Crystal record: Mg2ScNi (P63cm)

The starting structure is that of Mg3Pt (P63cm), with Pt replaced by Ni, and the Mg on one of its sites replaced by Sc.

VASP relaxed the atoms and the lattice in PBE, with PBE PAW potentials (Mg, Sc_sv, Ni_pv), a 520 eV cutoff, Gaussian smearing of 0.1 eV and 4×4×3 k-points along the computed cell's own vectors. The spins are collinear and spin–orbit coupling is left out, so no moment has an orbital part. An atom's moment is the part within a sphere round it, so the atoms' moments needn't add up to the cell's.

Computing times, on virtual CPUs of a shared Intel Xeon server
Method | k-points | Work | Runs | Total CPU time
PBE (VASP) | 4×4×3 | 1 cell of 24 atoms, relaxed | 5 | 3.4 h
A total includes any relaxation, mostly from another method's geometry, and further runs for band edges, spin states, other properties or references, whose cells and meshes can differ.

The PBE formation energy is against the pure elements, each relaxed by the same method, and has no fitted corrections. In a test on known compounds, such values lay typically 0.05 eV per atom from measured enthalpies, and over 0.18 in one case of ten. It doesn't show whether the crystal is stable against other compounds.

The crystal is hexagonal (P63cm). Its 24-atom cell in extended XYZ format, in Å:
24
Lattice="7.9143 0 0 -3.9572 6.854 0 0 0 8.2304" pbc="T T T"
Mg 0 0 2.755
Mg 0 0 6.87
Mg 0 4.569 1.599
Mg 3.957 2.285 5.715
Mg 0 4.569 5.715
Mg 3.957 2.285 1.599
Mg 1.048 1.815 0.737
Mg -1.048 1.815 4.852
Mg 2.095 0 4.852
Mg 5.819 0 0.737
Mg -2.909 5.039 0.737
Mg 2.909 5.039 4.852
Sc 1.553 2.691 3.525
Sc -1.553 2.691 7.64
Sc 3.107 0 7.64
Sc 4.808 0 3.525
Sc -2.404 4.163 3.525
Sc 2.404 4.163 7.64
Ni 1.292 2.239 6.28
Ni -1.292 2.239 2.164
Ni 2.585 0 2.164
Ni 5.329 0 6.28
Ni -2.665 4.615 6.28
Ni 2.665 4.615 2.164

Spin moments in μB, in the same order of atoms:
PBE: 0.00 0.00 0.00 0.00 0.00 0.00 0.00 0.00 0.00 0.00 0.00 0.00 0.00 0.00 0.00 0.00 0.00 0.00 0.00 0.00 0.00 0.00 0.00 0.00

Net spin moment of the 24-atom cell: PBE gives 0.00 μB
Formation energy: PBE gives −0.181 eV/atom
Volume: PBE gives 18.60 Å³ per atom

In PBE the state given has no atom with a moment of 0.1 μB or more, and no gap or one of under 0.1 eV. Its spins started with sizes of 1.5 μB on Ni. The crystal was first relaxed from a start with parallel spins, and two other patterns of signs were then tried at that geometry. Both ended with much the same moments as the first. An order that wasn't tried may lie lower. The relaxation kept the symmetry of the atoms and their starting spins. Any distortions of under 0.02 Å were then averaged out.